Relaxed structures: Nb4SnC2P

Films of Nb4SnC2P with (11-20) faces were cut to different thicknesses. Each has the bulk's composition, and bare surfaces. Indices refer to the conventional cell of the ordered crystal (P-6m2). The in-plane lattice was held at the bulk's, and all atoms relaxed.

Nb4SnC2P (P-6m2), relaxed in PBEsol:
{"group": "P-6m2", "cell": {"a": 3.241, "c": 12.698}, "sites": [["C", "2h", "1/3", "2/3", 0.2691], ["Nb", "2g", 0, 0, 0.1822], ["Nb", "2i", "2/3", "1/3", 0.3637], ["P", "1b", 0, 0, 0.5], ["Sn", "1e", "2/3", "1/3", 0]]}

The (11-20) surface of Nb4SnC2P (P-6m2), 4.9 Å film, relaxed in r2SCAN:
24
Lattice="12.6905 0 0 0 5.6851 0 0 0 16.2417" pbc="T T F"
P 6.345 1.162 6.175
Sn 0 2.55 6.572
Nb 4.652 2.979 6.614
Nb 8.038 2.979 6.614
C 3.514 4.745 6.587
C 9.176 4.745 6.587
Nb 2.391 0.788 6.797
Nb 10.299 0.788 6.797
Nb 4.822 0.093 8.121
Nb 7.869 0.093 8.121
C 3.585 1.974 8.121
C 9.105 1.974 8.121
Nb 2.307 3.817 8.121
P 6.345 3.784 8.121
Nb 10.383 3.817 8.121
Sn 0 5.51 8.121
Nb 2.391 0.788 9.444
Nb 10.299 0.788 9.444
Nb 4.652 2.979 9.628
Nb 8.038 2.979 9.628
Sn 0 2.55 9.67
C 3.514 4.745 9.655
C 9.176 4.745 9.655
P 6.345 1.162 10.067

The (11-20) surface of Nb4SnC2P (P-6m2), 4.9 Å film, relaxed in PBEsol:
24
Lattice="12.6976 0 0 0 5.6144 0 0 0 16.2417" pbc="T T F"
P 6.349 1.128 6.245
Sn 0 2.563 6.58
Nb 4.641 2.922 6.625
Nb 8.057 2.922 6.625
C 3.507 4.699 6.6
C 9.19 4.699 6.6
Nb 2.383 0.797 6.784
Nb 10.315 0.797 6.784
Nb 4.813 0.078 8.121
Nb 7.884 0.078 8.121
C 3.571 1.929 8.121
C 9.127 1.929 8.121
P 6.349 3.709 8.121
Nb 2.309 3.762 8.121
Nb 10.389 3.762 8.121
Sn 0 5.457 8.121
Nb 2.383 0.797 9.457
Nb 10.315 0.797 9.457
Nb 4.641 2.922 9.616
Nb 8.057 2.922 9.616
C 3.507 4.699 9.641
C 9.19 4.699 9.641
Sn 0 2.563 9.662
P 6.349 1.128 9.997

The (11-20) surface of Nb4SnC2P (P-6m2), 6.5 Å film, relaxed in r2SCAN:
32
Lattice="12.6905 0 0 0 5.6851 0 0 0 17.8625" pbc="T T F"
P 6.345 1.151 6.235
Sn 0 2.567 6.31
Nb 2.398 0.86 6.619
Nb 10.293 0.86 6.619
C 3.418 4.726 6.584
C 9.273 4.726 6.584
Nb 4.556 2.899 6.665
Nb 8.135 2.899 6.665
Sn 0 5.669 7.914
Nb 4.687 0.034 8.116
Nb 8.003 0.034 8.116
Nb 2.245 3.815 8.121
P 6.345 3.805 8.096
Nb 10.446 3.815 8.121
C 3.403 1.915 8.167
C 9.288 1.915 8.167
Nb 2.245 0.973 9.742
Nb 10.446 0.973 9.742
Nb 4.687 2.876 9.746
Nb 8.003 2.876 9.746
C 3.403 4.758 9.695
C 9.288 4.758 9.695
P 6.345 0.962 9.767
Sn 0 2.827 9.948
Nb 4.556 0.057 11.197
Nb 8.135 0.057 11.197
Nb 2.398 3.703 11.243
Nb 10.293 3.703 11.243
C 3.418 1.883 11.279
C 9.273 1.883 11.279
P 6.345 3.993 11.627
Sn 0 5.41 11.553

The (11-20) surface of Nb4SnC2P (P-6m2), 6.5 Å film, relaxed in PBEsol:
32
Lattice="12.6976 0 0 0 5.6144 0 0 0 17.8625" pbc="T T F"
P 6.349 1.125 6.303
Sn 0 2.596 6.41
C 3.421 4.672 6.596
C 9.276 4.672 6.596
Nb 2.371 0.848 6.658
Nb 10.326 0.848 6.658
Nb 4.565 2.864 6.676
Nb 8.132 2.864 6.676
Sn 0 5.57 7.947
Nb 4.689 0.033 8.12
Nb 8.008 0.033 8.12
P 6.349 3.746 8.1
Nb 2.265 3.761 8.137
Nb 10.433 3.761 8.137
C 3.425 1.89 8.167
C 9.272 1.89 8.167
Nb 2.265 0.953 9.725
Nb 10.433 0.953 9.725
Nb 4.689 2.84 9.742
Nb 8.008 2.84 9.742
C 3.425 4.697 9.695
C 9.272 4.697 9.695
P 6.349 0.939 9.763
Sn 0 2.762 9.915
Nb 4.565 0.057 11.187
Nb 8.132 0.057 11.187
Nb 2.371 3.656 11.204
Nb 10.326 3.656 11.204
C 3.421 1.865 11.266
C 9.276 1.865 11.266
Sn 0 5.403 11.453
P 6.349 3.932 11.559

The (11-20) surface of Nb4SnC2P (P-6m2), 8.1 Å film, relaxed in r2SCAN:
40
Lattice="12.6905 0 0 0 5.6851 0 0 0 19.4833" pbc="T T F"
P 6.345 1.14 6.224
Sn 0 2.568 6.305
Nb 2.396 0.836 6.604
Nb 10.295 0.836 6.604
C 3.401 4.717 6.565
C 9.29 4.717 6.565
Nb 4.565 2.903 6.652
Nb 8.125 2.903 6.652
Sn 0 5.667 7.953
Nb 4.678 0.026 8.1
Nb 8.012 0.026 8.1
C 3.429 1.93 8.137
C 9.262 1.93 8.137
Nb 2.247 3.816 8.146
P 6.345 3.813 8.066
Nb 10.443 3.816 8.146
Nb 2.359 0.963 9.742
P 6.345 0.987 9.742
Nb 10.331 0.963 9.742
Sn 0 2.741 9.742
Nb 4.639 2.881 9.742
Nb 8.052 2.881 9.742
C 3.417 4.763 9.742
C 9.274 4.763 9.742
C 3.429 1.93 11.347
C 9.262 1.93 11.347
Nb 2.247 3.816 11.338
Nb 10.443 3.816 11.338
Nb 4.678 0.026 11.384
Nb 8.012 0.026 11.384
P 6.345 3.813 11.417
Sn 0 5.667 11.53
Nb 4.565 2.903 12.831
Nb 8.125 2.903 12.831
Nb 2.396 0.836 12.879
Nb 10.295 0.836 12.879
C 3.401 4.717 12.919
C 9.29 4.717 12.919
Sn 0 2.568 13.178
P 6.345 1.14 13.26

The (11-20) surface of Nb4SnC2P (P-6m2), 8.1 Å film, relaxed in PBEsol:
40
Lattice="12.6976 0 0 0 5.6144 0 0 0 19.4833" pbc="T T F"
P 6.349 1.122 6.33
Sn 0 2.604 6.383
C 3.405 4.676 6.6
C 9.292 4.676 6.6
Nb 2.355 0.83 6.659
Nb 10.343 0.83 6.659
Nb 4.567 2.874 6.675
Nb 8.131 2.874 6.675
Sn 0 5.569 7.986
Nb 4.685 0.025 8.117
Nb 8.013 0.025 8.117
C 3.435 1.89 8.147
C 9.263 1.89 8.147
P 6.349 3.747 8.081
Nb 2.262 3.759 8.165
Nb 10.435 3.759 8.165
Nb 2.345 0.937 9.742
Nb 10.352 0.937 9.742
P 6.349 0.968 9.742
Sn 0 2.715 9.742
Nb 4.637 2.833 9.742
Nb 8.061 2.833 9.742
C 3.43 4.703 9.742
C 9.267 4.703 9.742
C 3.435 1.89 11.337
C 9.263 1.89 11.337
Nb 2.262 3.759 11.318
Nb 10.435 3.759 11.318
Nb 4.685 0.025 11.367
Nb 8.013 0.025 11.367
P 6.349 3.747 11.402
Sn 0 5.569 11.498
Nb 2.355 0.83 12.824
Nb 10.343 0.83 12.824
Nb 4.567 2.874 12.808
Nb 8.131 2.874 12.808
C 3.405 4.676 12.884
C 9.292 4.676 12.884
Sn 0 2.604 13.1
P 6.349 1.122 13.153
